Cs2CuGaI6 (Fm-3m)

Cs2CuGaI6 was modelled from Cs2CuAlBr6 (Fm-3m; itself made from Cs2AgInBr6 by substitution) by replacing Br by I, then replacing Al by Ga.

The DFT code relaxed the cell in PBE, with the DFT code's soft PAW datasets, plane waves to 420 eV, Gaussian smearing of 0.1 eV. A copy was also relaxed with the machine-learned potential PET-MAD-S 1.6.

Computing times, on virtual CPUs of a shared Intel Xeon (Granite Rapids) server
Method | k-points | One run
PBE | 5×5×5 | 87 s on 1 CPU
PET-MAD-S 1.6 | n/a | under 1 s on 1 CPU
One run is the wall time to compute the 10-atom cell from scratch, at fixed geometry with those k-points, plus any analysis of its bands, orbitals and charges, which differs between methods.

A machine-learned potential finds that this structure, once disturbed, distorts and gains at least 89 meV per atom. The formation energy's elemental references include the I2 molecule.

The crystal is cubic (Fm-3m). Its primitive cell in JSON:
{"lattice_angstrom": [[0.0, 5.7886, 5.7886], [5.7886, 0.0, 5.7886], [5.7886, 5.7886, 0.0]], "species": ["Ga", "Cu", "I", "I", "I", "I", "I", "I", "Cs", "Cs"], "fractional": [[0.0, 0.0, 0.0], [0.5, 0.5, 0.5], [0.7474, 0.2526, 0.2526], [0.2526, 0.2526, 0.7474], [0.2526, 0.7474, 0.7474], [0.2526, 0.7474, 0.2526], [0.7474, 0.2526, 0.7474], [0.7474, 0.7474, 0.2526], [0.75, 0.75, 0.75], [0.25, 0.25, 0.25]]}

Property | Method and value
Formation energy (eV/atom) | PBE gives −0.889, PET-MAD-S 1.6 gives −1.069
Volume per atom (Å³) | PBE gives 38.79, PET-MAD-S 1.6 gives 37.18
Highest TO phonon at Γ (cm⁻¹) | PBE gives 111, PET-MAD-S 1.6 gives 128

It has no band gap in PBE.

At 0 K, PBE finds it unstable, with imaginary vibration at the zone centre (down to 53i cm⁻¹).